ZnCdHfGeO6 (R3)

ZnCdHfGeO6 was built from Zn2SnGeO6 (R3; itself made from ZnSnO3 by substitution) by replacing Sn by Hf, then replacing 50% of the Zn by Cd in an ordered pattern.

How was it computed?
We optimised the atoms and lattice with plane-wave PBE in VASP, keeping the symmetry. We then ran the hybrid PBE0 (VASP) on the result. For comparison we relaxed it with the machine-learned potential MACE-MPA-0+D3(BJ).

Computing times, on virtual CPUs of a shared server
Method | k-points | One run
PBE (VASP) | 6×6×6 | 2.6 min on 1 CPU
PBE0 (VASP) | 3×3×3 | 6.5 min on 4 CPUs
MACE-MPA-0+D3(BJ) | n/a | under 1 s on 1 CPU
One run is the wall time to compute the 10-atom cell from scratch, at fixed geometry with those k-points, plus any analysis of its bands, orbitals and charges, which differs between methods.

Where are the atoms?
data_ZnCdHfGeO6
_symmetry_space_group_name_H-M 'R3'
_symmetry_Int_Tables_number 146
_cell_length_a 5.343
_cell_length_b 5.343
_cell_length_c 13.814
_cell_angle_alpha 90
_cell_angle_beta 90
_cell_angle_gamma 120
loop_
_atom_site_label
_atom_site_fract_x
_atom_site_fract_y
_atom_site_fract_z
O1 0.4181 0.0254 0.2441
O2 0.2847 0.3212 0.0745
Cd1 0 0 0.2669
Zn1 0 0 0.7755
Ge1 0 0 0
Hf1 0 0 0.499

What is known of its stability?
At 0 K, MACE-MPA-0+D3(BJ) finds no imaginary vibration in a supercell of 80 atoms. Its PBE energy of mixing from Zn2HfGeO6 and Cd2HfGeO6 in the R3 structure is +22 meV/atom.

What does the calculation predict?
Property | Method and value
Band gap (eV) | PBE gives 2.31, PBE0 gives 4.73
Formation energy (eV/atom) | PBE gives −1.988, MACE-MPA-0+D3(BJ) gives −2.210
Volume per atom (Å³) | PBE gives 11.38, MACE-MPA-0+D3(BJ) gives 11.18
Bulk modulus (GPa) | MACE-MPA-0+D3(BJ) gives 187
Harmonic-mean electron mass (m_e) | PBE gives 0.282

In PBE the gap is nearly direct; the valence edge is mainly O p.